Relaxed structures from a DFT study of P on Sc's site in Sc2O3 (Ia-3)

They can include metastable forms and reference structures, such as a clean host or a free molecule. Learned potentials proposed many of the starting structures, and made any amorphous part.

A periodic cell (O48PSc31, charge +2), relaxed in r2SCAN:
80
Lattice="0 0 -9.8336 0 9.8336 0 9.8336 0 0" pbc="T T T"
Sc 7.393 2.064 -9.806
Sc 2.449 2.792 -9.785
O 8.682 8.675 -9.169
O 3.561 1.298 -8.911
O 6.336 3.618 -8.896
O 1.39 6.268 -8.905
O 9.169 1.15 -8.678
O 1.155 9.169 -8.687
O 5.863 6.338 -8.567
O 3.88 8.445 -8.554
O 0.926 3.562 -8.538
O 6.266 0.93 -8.446
O 3.617 3.969 -8.444
O 8.55 5.949 -8.447
Sc 0.028 7.391 -7.772
Sc 4.941 2.472 -7.72
Sc 2.791 0.055 -7.384
Sc 2.113 4.942 -7.364
Sc 7.036 4.938 -7.379
Sc 7.768 9.803 -7.395
Sc 0.05 2.453 -7.044
Sc 4.893 7.376 -7.04
O 1.295 0.927 -6.273
O 8.563 3.969 -6.339
O 3.621 5.869 -6.301
O 8.902 8.443 -6.27
O 6.212 8.893 -6.34
O 3.968 1.393 -6.217
O 5.866 3.535 -6.213
O 0.937 6.337 -6.216
O 8.444 1.281 -5.953
O 1.392 3.618 -5.866
O 6.298 6.211 -5.872
O 3.494 8.565 -5.869
Sc -0.001 0 -4.917
Sc 4.916 0.001 -4.92
Sc 2.471 2.115 -4.893
Sc 7.375 2.796 -4.942
Sc 4.917 4.917 -4.92
Sc 9.832 4.916 -4.918
Sc 2.457 7.036 -4.898
Sc 7.36 7.719 -4.946
O 6.338 1.268 -3.971
O 3.535 3.622 -3.967
O 8.439 6.216 -3.973
O 1.388 8.55 -3.886
O 0.93 1.392 -3.568
O 8.893 3.495 -3.623
O 3.964 6.297 -3.624
O 5.862 8.441 -3.622
O 8.534 8.906 -3.565
O 3.619 0.939 -3.499
O 6.21 3.964 -3.538
O 1.268 5.865 -3.499
Sc 4.939 2.456 -2.799
Sc 9.779 7.381 -2.794
Sc 2.793 4.893 -2.461
Sc 7.719 4.891 -2.475
Sc 7.04 9.78 -2.454
Sc 2.062 0.029 -2.445
Sc 9.802 2.441 -2.066
Sc 4.891 7.361 -2.117
O 1.28 3.883 -1.391
O 6.214 5.862 -1.396
O 3.564 8.903 -1.394
O 5.951 1.389 -1.283
O 3.968 3.496 -1.272
O 8.906 6.271 -1.3
O 8.675 0.666 -1.154
O 0.665 8.683 -1.159
O 8.441 3.566 -0.934
O 3.495 6.213 -0.944
O 6.27 8.535 -0.928
O 1.148 1.155 -0.667
Sc 7.381 7.04 -0.055
Sc 4.916 -0.001 -0.003
Sc 4.917 4.917 -0.002
Sc 9.832 4.916 -0.002
Sc 2.44 7.768 -0.033
P 9.83 9.832 -0.003

A periodic cell (O48PSc31), relaxed in r2SCAN:
80
Lattice="0 0 -9.8336 0 9.8336 0 9.8336 0 0" pbc="T T T"
Sc 7.361 2.138 -9.793
Sc 2.466 2.817 -9.809
Sc 7.373 7.024 -9.809
Sc 2.464 7.732 -9.755
O 1.374 6.157 -8.961
O 3.486 1.273 -8.932
O 6.277 3.623 -8.918
O 8.277 8.447 -8.753
O 0.951 3.506 -8.557
O 4.045 8.432 -8.57
O 6.138 0.917 -8.453
O 3.611 3.967 -8.459
O 8.536 5.771 -8.482
O 5.843 6.279 -8.547
O 8.668 1.629 -8.411
O 1.43 8.677 -8.268
Sc 9.796 7.401 -7.752
Sc 4.902 2.445 -7.738
Sc 7.745 0.027 -7.423
Sc 2.094 4.931 -7.395
Sc 7.023 4.895 -7.392
Sc 2.806 9.805 -7.371
Sc 9.814 2.466 -7.02
Sc 4.953 7.383 -7.029
O 1.304 0.951 -6.318
O 8.543 4.004 -6.288
O 3.634 5.861 -6.334
O 6.225 8.913 -6.303
O 3.992 1.399 -6.212
O 5.852 3.515 -6.222
O 0.934 6.306 -6.22
O 8.928 8.454 -6.175
O 1.41 3.654 -5.855
O 6.329 6.207 -5.864
O 8.477 1.294 -5.782
O 3.558 8.544 -5.841
Sc 2.479 2.135 -4.953
Sc 0.014 0.008 -4.943
Sc 4.951 0.014 -4.943
Sc 7.382 2.812 -4.936
Sc 0.01 4.939 -4.943
Sc 4.923 4.922 -4.94
Sc 2.464 7.022 -4.948
Sc 7.391 7.743 -4.946
O 6.334 1.288 -3.972
O 3.546 3.634 -3.984
O 8.452 6.229 -3.974
O 1.42 8.536 -3.946
O 8.901 3.547 -3.651
O 0.983 1.414 -3.641
O 3.979 6.307 -3.645
O 5.866 8.451 -3.627
O 3.661 0.956 -3.535
O 6.216 3.986 -3.543
O 1.289 5.871 -3.516
O 8.554 8.899 -3.528
Sc 4.956 2.468 -2.815
Sc 9.8 7.373 -2.824
Sc 2.169 0.008 -2.558
Sc 2.816 4.915 -2.473
Sc 7.715 4.934 -2.47
Sc 7.029 9.79 -2.475
Sc 0.014 2.53 -2.19
Sc 4.903 7.367 -2.114
O 1.298 3.933 -1.427
O 6.191 5.845 -1.411
O 3.567 8.875 -1.395
O 8.748 0.806 -1.346
O 5.926 1.373 -1.32
O 3.979 3.503 -1.293
O 8.918 6.316 -1.298
O 0.767 8.689 -1.255
O 1.323 1.239 -0.962
O 8.433 3.588 -1.006
O 6.292 8.533 -0.971
O 3.51 6.204 -0.948
P 0.146 0.157 -0.387
Sc 4.908 4.922 -0.011
Sc 9.819 4.888 -0.001
Sc 4.926 9.831 -0.018

A periodic cell (O48PSc31, charge +1, atomic moments summing to 0.8 μB), relaxed in r2SCAN:
80
Lattice="0 0 -9.8336 0 9.8336 0 9.8336 0 0" pbc="T T T"
Sc 7.372 2.12 -9.775
Sc 2.475 2.82 -9.778
Sc 9.826 4.904 -9.827
Sc 2.479 7.748 -9.772
O 3.518 1.283 -8.929
O 6.311 3.629 -8.899
O 1.386 6.2 -8.943
O 8.439 8.547 -8.937
O 5.858 6.307 -8.554
O 4.009 8.437 -8.559
O 8.857 1.474 -8.543
O 0.953 3.54 -8.549
O 8.549 5.842 -8.47
O 6.192 0.929 -8.446
O 3.623 3.976 -8.447
O 1.348 8.854 -8.436
Sc 0.009 7.424 -7.783
Sc 4.92 2.457 -7.731
Sc 7.783 0.002 -7.44
Sc 2.103 4.941 -7.379
Sc 7.036 4.924 -7.385
Sc 2.796 9.829 -7.385
Sc 0.004 2.455 -7.039
Sc 4.936 7.381 -7.028
O 1.3 0.943 -6.294
O 8.552 3.986 -6.316
O 3.634 5.864 -6.318
O 6.226 8.905 -6.331
O 3.983 1.404 -6.215
O 5.86 3.525 -6.22
O 0.946 6.33 -6.219
O 8.923 8.451 -6.219
O 1.407 3.644 -5.857
O 6.321 6.208 -5.863
O 3.527 8.552 -5.854
O 8.464 1.29 -5.85
Sc 4.94 0.009 -4.954
Sc 7.38 7.741 -4.959
Sc 0 0.009 -4.942
Sc 2.476 2.129 -4.936
Sc 7.38 2.808 -4.947
Sc 0.009 4.934 -4.949
Sc 4.923 4.918 -4.929
Sc 2.466 7.026 -4.925
O 6.333 1.28 -3.979
O 3.544 3.624 -3.976
O 8.443 6.223 -3.984
O 1.409 8.541 -3.902
O 0.965 1.401 -3.585
O 8.902 3.531 -3.647
O 3.974 6.301 -3.636
O 5.852 8.44 -3.638
O 3.649 0.947 -3.524
O 6.217 3.974 -3.541
O 1.281 5.86 -3.509
O 8.545 8.908 -3.54
Sc 4.955 2.466 -2.807
Sc 9.779 7.354 -2.836
Sc 2.152 0.017 -2.533
Sc 2.818 4.903 -2.469
Sc 7.712 4.92 -2.476
Sc 7 9.771 -2.488
Sc 9.824 2.53 -2.155
Sc 4.894 7.356 -2.114
O 1.3 3.897 -1.413
O 6.203 5.851 -1.41
O 3.548 8.884 -1.387
O 8.71 0.717 -1.259
O 5.949 1.377 -1.309
O 3.978 3.493 -1.28
O 8.92 6.297 -1.304
O 0.671 8.698 -1.201
O 8.436 3.574 -0.987
O 6.272 8.532 -0.965
O 3.509 6.201 -0.943
O 1.206 1.181 -0.788
P 0.064 0.099 -0.359
Sc 4.931 0.005 -0.007
Sc 4.921 4.921 -0.009
Sc 7.383 7.036 -0.002

A periodic cell (O48PSc31, charge +2), relaxed in r2SCAN:
80
Lattice="0 0 -9.8336 0 9.8336 0 9.8336 0 0" pbc="T T T"
Sc 2.401 2.802 -9.816
Sc 7.39 7.048 -9.824
Sc 2.493 7.76 -9.807
O 6.295 3.64 -8.885
O 1.399 6.261 -8.875
O 8.54 8.567 -8.888
O 3.179 1.148 -8.601
O 0.918 3.564 -8.556
O 5.803 6.368 -8.557
O 8.891 1.404 -8.549
O 6.184 0.963 -8.449
O 3.621 3.926 -8.44
O 8.531 5.887 -8.419
O 3.931 8.703 -8.396
O 1.547 9.023 -8.257
Sc 4.902 2.447 -7.701
Sc 0.019 7.365 -7.698
P 2.772 0.005 -7.376
Sc 7.731 -0.001 -7.379
Sc 2.114 4.915 -7.379
Sc 7.016 4.917 -7.378
Sc 0.018 2.469 -7.059
Sc 4.9 7.386 -7.051
O 1.542 0.815 -6.495
O 3.938 1.136 -6.354
O 8.531 3.948 -6.335
O 3.62 5.904 -6.317
O 6.183 8.87 -6.308
O 5.802 3.469 -6.198
O 0.917 6.268 -6.2
O 8.889 8.429 -6.206
O 3.174 8.687 -6.16
O 8.54 1.267 -5.868
O 1.398 3.573 -5.88
O 6.296 6.193 -5.87
Sc 2.494 2.074 -4.949
Sc 7.389 2.785 -4.931
Sc 4.907 4.928 -4.915
Sc 9.827 4.886 -4.912
Sc 2.405 7.028 -4.941
Sc 7.378 7.696 -4.918
Sc 0.031 9.773 -4.921
Sc 4.953 9.827 -4.914
O 6.305 1.26 -4.015
O 3.523 3.612 -3.996
O 8.453 6.199 -3.969
O 1.415 8.527 -3.935
O 0.973 1.387 -3.711
O 3.651 0.923 -3.564
O 8.88 3.506 -3.641
O 3.954 6.336 -3.646
O 5.856 8.434 -3.629
O 6.203 3.966 -3.538
O 1.287 5.848 -3.542
O 8.57 8.898 -3.538
Sc 4.915 2.467 -2.812
Sc 0.008 7.365 -2.777
Sc 2.135 0 -2.463
Sc 7.046 0 -2.459
Sc 2.802 4.916 -2.461
Sc 7.709 4.918 -2.46
Sc 0.008 2.468 -2.144
Sc 4.913 7.367 -2.108
O 8.571 0.935 -1.383
O 1.287 3.986 -1.381
O 6.202 5.869 -1.382
O 3.648 8.912 -1.356
O 5.856 1.402 -1.291
O 3.954 3.498 -1.275
O 8.882 6.327 -1.28
O 0.974 8.447 -1.211
O 1.414 1.304 -0.99
O 8.453 3.635 -0.953
O 3.521 6.222 -0.926
O 6.303 8.572 -0.904
Sc 4.951 0.009 -0.007
Sc 0.031 0.06 0.001
Sc 7.38 2.138 -0.002
Sc 4.907 4.908 -0.006
Sc 9.826 4.945 -0.008

A periodic cell (O48PSc31), relaxed in r2SCAN:
80
Lattice="0 0 -9.8336 0 9.8336 0 9.8336 0 0" pbc="T T T"
Sc 7.371 2.102 -9.826
Sc 2.519 7.697 -9.815
Sc 4.919 9.832 -9.817
O 3.797 1.516 -9.248
O 6.308 3.619 -8.908
O 1.383 6.212 -8.874
O 8.496 8.533 -8.869
O 4.084 8.307 -8.695
O 8.919 1.375 -8.524
O 0.938 3.522 -8.543
O 5.893 6.297 -8.542
O 6.25 0.916 -8.427
O 3.625 4.038 -8.439
O 8.548 5.832 -8.446
O 1.378 8.844 -8.15
Sc 4.883 2.416 -7.759
Sc 9.789 7.306 -7.668
Sc 2.108 4.905 -7.378
Sc 7.013 4.904 -7.385
Sc 7.733 9.819 -7.361
P 2.465 9.741 -7.245
Sc 4.887 7.393 -7.109
Sc 9.827 2.473 -7.032
O 1.361 0.732 -6.29
O 8.561 3.959 -6.328
O 3.605 5.925 -6.311
O 6.135 8.891 -6.317
O 5.883 3.562 -6.223
O 0.909 6.261 -6.18
O 8.851 8.409 -6.168
O 4.062 1.574 -6.075
O 3.164 8.689 -6.114
O 1.38 3.565 -5.863
O 6.297 6.214 -5.872
O 8.491 1.277 -5.846
Sc 4.897 0.092 -4.965
Sc 2.505 2.122 -4.887
Sc 7.359 2.81 -4.94
Sc 4.914 4.929 -4.948
Sc 9.819 4.886 -4.894
Sc 2.4 7.025 -4.915
Sc 7.322 7.705 -4.905
Sc 9.797 9.794 -4.842
O 6.304 1.284 -4.024
O 3.519 3.655 -3.981
O 8.431 6.193 -3.965
O 1.387 8.531 -3.921
O 3.957 6.352 -3.66
O 5.816 8.472 -3.653
O 0.927 1.378 -3.629
O 8.878 3.503 -3.629
O 3.627 0.94 -3.497
O 6.204 3.985 -3.544
O 1.277 5.86 -3.538
O 8.534 8.865 -3.494
Sc 4.931 2.473 -2.799
Sc 9.826 7.361 -2.769
Sc 7.015 0.003 -2.464
Sc 2.817 4.94 -2.472
Sc 7.717 4.902 -2.453
Sc 2.115 0.005 -2.418
Sc 0.009 2.46 -2.105
Sc 4.922 7.396 -2.121
O 8.576 0.906 -1.371
O 1.289 3.995 -1.426
O 6.213 5.864 -1.399
O 3.632 8.884 -1.423
O 5.928 1.408 -1.331
O 4.006 3.595 -1.338
O 8.897 6.295 -1.28
O 0.943 8.44 -1.206
O 3.523 6.211 -0.956
O 6.357 8.541 -0.978
O 1.383 1.295 -0.913
O 8.451 3.613 -0.939
Sc 9.825 0.025 -0.004
Sc 2.501 2.844 -0.033
Sc 0.009 4.908 -0.002
Sc 4.932 4.921 -0.007
Sc 7.386 7.032 -0.009

A periodic cell (O48PSc31, charge +1, atomic moments summing to 0.7 μB), relaxed in r2SCAN:
80
Lattice="0 0 -9.8336 0 9.8336 0 9.8336 0 0" pbc="T T T"
Sc 4.903 0.015 -9.803
Sc 7.37 2.11 -9.83
Sc 2.538 7.705 -9.831
O 3.641 1.406 -9.082
O 6.305 3.619 -8.909
O 1.382 6.251 -8.867
O 8.532 8.542 -8.873
O 5.886 6.303 -8.555
O 4.047 8.367 -8.636
O 8.921 1.383 -8.533
O 0.94 3.54 -8.548
O 6.241 0.928 -8.43
O 3.629 4.031 -8.439
O 8.545 5.841 -8.436
O 1.466 8.928 -8.155
Sc 4.874 2.417 -7.754
Sc 9.785 7.298 -7.678
Sc 2.115 4.918 -7.381
Sc 7.006 4.896 -7.39
Sc 7.735 9.825 -7.371
P 2.458 9.679 -7.156
Sc 4.916 7.373 -7.122
Sc 9.818 2.498 -7.049
O 1.416 0.741 -6.35
O 8.549 3.962 -6.335
O 3.61 5.941 -6.306
O 6.139 8.884 -6.32
O 3.971 1.431 -6.176
O 5.85 3.531 -6.215
O 0.911 6.266 -6.181
O 8.87 8.421 -6.177
O 3.133 8.685 -6.129
O 8.512 1.28 -5.856
O 1.384 3.564 -5.873
O 6.307 6.205 -5.877
Sc 4.941 0.09 -4.944
Sc 2.514 2.132 -4.887
Sc 7.368 2.813 -4.941
Sc 4.92 4.934 -4.94
Sc 9.815 4.888 -4.9
Sc 2.388 6.987 -4.886
Sc 7.338 7.703 -4.911
Sc 9.777 9.792 -4.832
O 6.312 1.287 -4.024
O 3.527 3.649 -3.988
O 8.44 6.201 -3.966
O 1.394 8.533 -3.938
O 0.946 1.385 -3.665
O 3.959 6.345 -3.651
O 5.821 8.467 -3.656
O 8.88 3.506 -3.638
O 3.64 0.94 -3.518
O 6.207 3.984 -3.542
O 1.276 5.848 -3.529
O 8.537 8.873 -3.494
Sc 4.933 2.477 -2.801
Sc 9.83 7.364 -2.765
Sc 2.821 4.928 -2.46
Sc 7.719 4.908 -2.454
Sc 2.127 0.005 -2.433
Sc 7.008 0.002 -2.449
Sc 0.011 2.47 -2.121
Sc 4.928 7.391 -2.117
O 8.566 0.921 -1.386
O 1.29 3.997 -1.419
O 6.215 5.866 -1.399
O 3.642 8.892 -1.417
O 5.899 1.411 -1.317
O 3.997 3.561 -1.319
O 8.898 6.306 -1.278
O 0.956 8.447 -1.205
O 3.53 6.209 -0.951
O 6.348 8.549 -0.959
O 1.388 1.304 -0.949
O 8.456 3.621 -0.943
Sc 9.823 0.05 -0.033
Sc 2.489 2.832 -0.015
Sc 0.013 4.918 -0.009
Sc 4.932 4.913 -0.011
Sc 7.39 7.04 -0.013

A periodic cell (O48PSc31), relaxed in r2SCAN:
80
Lattice="0 0 -9.8336 0 9.8336 0 9.8336 0 0" pbc="T T T"
Sc 2.466 2.807 -9.801
Sc 7.372 7.014 -9.83
Sc 4.953 9.813 -9.826
P 0.124 0.114 -9.722
O 3.555 1.292 -8.901
O 6.316 3.615 -8.918
O 1.39 6.277 -8.865
O 9.148 1.203 -8.688
O 5.832 6.282 -8.555
O 8.214 8.379 -8.645
O 1.155 9.137 -8.628
O 6.284 0.97 -8.453
O 0.943 3.544 -8.544
O 3.62 3.966 -8.453
O 3.937 8.457 -8.528
O 8.565 5.788 -8.446
Sc 4.948 2.458 -7.738
Sc 9.754 7.373 -7.739
Sc 2.815 0.036 -7.377
Sc 2.102 4.938 -7.379
Sc 7.024 4.902 -7.392
Sc 7.709 9.786 -7.353
Sc 0.041 2.458 -7.029
Sc 4.918 7.368 -7.037
O 1.299 0.936 -6.29
O 8.55 3.955 -6.331
O 3.628 5.85 -6.318
O 6.198 8.889 -6.301
O 3.974 1.384 -6.223
O 5.857 3.52 -6.214
O 0.924 6.308 -6.221
O 8.937 8.442 -6.145
O 8.465 1.307 -5.906
O 1.391 3.611 -5.869
O 6.314 6.2 -5.871
O 3.513 8.543 -5.883
Sc 9.824 0.009 -4.892
Sc 2.465 2.096 -4.896
Sc 7.376 2.799 -4.926
Sc 4.924 4.917 -4.921
Sc 9.824 4.919 -4.937
Sc 2.453 7.015 -4.935
Sc 7.38 7.715 -4.909
Sc 4.907 9.817 -4.917
O 6.291 1.28 -4.011
O 3.529 3.622 -3.986
O 8.431 6.189 -3.996
O 1.401 8.556 -4.045
O 0.979 1.381 -3.557
O 8.896 3.533 -3.645
O 1.289 5.824 -3.554
O 3.974 6.305 -3.636
O 5.849 8.424 -3.648
O 3.625 0.918 -3.527
O 6.208 3.966 -3.531
O 8.548 8.889 -3.513
Sc 4.913 2.444 -2.82
Sc 0.014 7.363 -2.82
Sc 7.026 0.005 -2.473
Sc 2.806 4.909 -2.468
Sc 7.725 4.929 -2.463
Sc 2.106 9.745 -2.467
Sc 9.793 2.484 -2.135
Sc 4.938 7.373 -2.121
O 8.392 1.185 -1.618
O 1.198 8.212 -1.455
O 1.316 3.927 -1.38
O 6.197 5.84 -1.413
O 3.699 8.927 -1.394
O 5.803 1.39 -1.278
O 3.963 3.504 -1.293
O 8.899 6.325 -1.296
O 8.449 3.69 -0.909
O 3.543 6.19 -0.948
O 6.335 8.539 -0.947
O 1.211 1.143 -0.69
Sc 7.382 2.098 -0.086
Sc 2.491 7.7 -0.05
Sc 0.018 4.944 -0.021
Sc 4.928 4.898 -0.019

A periodic cell (O96PSc63, charge +2), relaxed in r2SCAN:
160
Lattice="-9.8336 -9.8336 0 -9.8336 0 -9.8336 0 -9.8336 -9.8336" pbc="T T T"
O -10.981 -10.988 -19.002
O -13.797 -13.335 -18.393
O -16.057 -15.696 -18.276
Sc -12.639 -14.733 -17.211
Sc -11.901 -9.862 -17.221
Sc -14.758 -12.294 -16.861
Sc -9.784 -7.388 -16.871
O -13.447 -10.773 -16.167
O -15.696 -18.276 -16.056
O -16.047 -13.807 -16.14
O -10.774 -11.233 -16.108
O -8.54 -8.913 -16.132
O -13.808 -16.14 -16.047
O -11.234 -8.549 -15.79
O -18.276 -16.057 -15.696
O -13.365 -13.462 -15.696
Sc -12.294 -16.861 -14.757
Sc -14.754 -14.754 -14.754
Sc -12.3 -11.949 -14.761
Sc -17.211 -12.639 -14.733
Sc -9.832 -9.84 -14.747
Sc -7.367 -7.73 -14.735
O -13.335 -18.393 -13.796
O -16.141 -16.047 -13.808
O -11.235 -13.47 -13.815
O -8.453 -11.124 -13.816
O -13.348 -8.55 -13.821
O -15.696 -13.365 -13.462
O -13.816 -11.235 -13.47
O -8.904 -8.449 -13.467
O -10.77 -6.315 -13.47
O -10.773 -16.167 -13.447
O -13.462 -15.696 -13.365
O -11.127 -10.774 -13.385
O -6.198 -8.897 -13.352
O -18.393 -13.797 -13.335
O -8.55 -13.822 -13.347
Sc -14.732 -17.211 -12.638
Sc -9.838 -12.299 -12.644
Sc -16.861 -14.758 -12.294
Sc -11.949 -14.761 -12.3
Sc -2.796 -9.884 -12.279
Sc -12.644 -9.838 -12.298
Sc -7.729 -9.837 -12.288
Sc -11.937 -4.932 -12.3
Sc -9.862 -17.221 -11.901
Sc -14.761 -12.3 -11.949
Sc -4.932 -12.3 -11.937
Sc -9.831 -7.379 -11.938
O -8.549 -15.79 -11.234
O -13.47 -13.816 -11.235
O -16.108 -10.773 -11.233
O -6.2 -10.763 -11.219
O -11.124 -8.897 -11.231
O -8.543 -5.851 -11.214
O -10.775 -13.385 -11.126
O -8.898 -11.232 -11.124
O -13.817 -8.453 -11.124
O -3.877 -8.433 -11.118
O -5.845 -6.319 -11.117
O -10.755 -3.535 -11.127
O -10.988 -19.002 -10.981
O -19.003 -10.981 -10.988
O -11.233 -16.108 -10.773
O -6.315 -13.47 -10.77
O -16.167 -13.447 -10.773
O -13.385 -11.127 -10.775
O -3.535 -11.128 -10.755
O -8.435 -8.544 -10.77
O -11.218 -6.201 -10.763
Sc -17.222 -11.901 -9.862
Sc -12.28 -2.796 -9.884
Sc -7.388 -16.871 -9.784
Sc -9.841 -14.747 -9.831
Sc -12.299 -12.644 -9.838
Sc -7.379 -11.938 -9.831
Sc -14.747 -9.832 -9.84
Sc -9.834 -9.834 -9.834
Sc -4.92 -9.836 -9.827
Sc -2.446 -7.766 -9.805
Sc -12.288 -7.729 -9.836
Sc -7.369 -7.023 -9.829
Sc -9.827 -4.92 -9.836
Sc -4.917 -4.917 -9.834
O -8.449 -13.467 -8.904
O -11.232 -11.123 -8.897
O -16.133 -8.539 -8.912
O -6.282 -8.54 -8.892
O -13.352 -6.198 -8.897
O -3.501 -6.221 -8.894
O -8.435 -3.559 -8.894
O -0.665 -8.687 -8.679
O -8.68 -0.666 -8.686
O -13.822 -13.348 -8.55
O -8.913 -16.133 -8.539
O -11.125 -13.816 -8.453
O -15.79 -11.234 -8.549
O -5.851 -11.214 -8.543
O -10.77 -8.435 -8.543
O -8.893 -6.282 -8.541
O -8.544 -10.77 -8.436
O -13.467 -8.904 -8.448
O -3.56 -8.894 -8.434
O -6.197 -5.851 -8.432
O -11.119 -3.877 -8.433
Sc -9.805 -2.446 -7.766
Sc -9.837 -12.288 -7.729
Sc -14.736 -7.367 -7.73
Sc -4.906 -7.368 -7.718
Sc -7.73 -14.735 -7.367
Sc -16.872 -9.783 -7.387
Sc -11.939 -9.831 -7.379
Sc -7.023 -9.829 -7.369
Sc -7.719 -4.906 -7.367
Sc -2.807 -4.91 -7.373
Sc -9.829 -7.369 -7.023
Sc -4.935 -2.456 -7.029
O -13.47 -10.771 -6.315
O -8.541 -8.893 -6.282
O -1.274 -5.87 -6.332
O -11.117 -5.845 -6.32
O -6.205 -3.971 -6.302
O -8.897 -13.352 -6.197
O -10.763 -11.218 -6.2
O -5.851 -8.432 -6.197
O -3.972 -6.303 -6.205
O -8.895 -3.501 -6.22
O -11.214 -8.543 -5.85
O -8.433 -6.197 -5.852
O -3.527 -3.62 -5.859
O -6.332 -1.274 -5.87
O -6.32 -11.117 -5.846
Sc -12.301 -11.937 -4.932
Sc -9.836 -9.827 -4.92
Sc -4.917 -9.834 -4.917
Sc -7.367 -7.718 -4.905
Sc -2.457 -7.029 -4.934
Sc -9.834 -4.917 -4.917
Sc -4.913 -4.913 -4.913
Sc 0 -4.917 -4.917
Sc -7.373 -2.806 -4.91
Sc -4.917 0 -4.917
O -6.303 -6.205 -3.971
O -1.391 -3.61 -3.971
O -8.433 -11.119 -3.877
O -8.894 -8.435 -3.559
O -5.859 -3.527 -3.62
O -3.971 -1.391 -3.61
O -11.128 -10.755 -3.535
O -6.221 -8.894 -3.501
O -3.62 -5.86 -3.527
Sc -9.884 -12.28 -2.796
Sc -4.91 -7.373 -2.806
Sc -7.029 -4.935 -2.456
Sc -7.766 -9.805 -2.446
O -3.611 -3.971 -1.391
O -5.87 -6.332 -1.274
O -8.686 -8.68 -0.664
Sc -4.917 -4.917 0
P 0 0 0
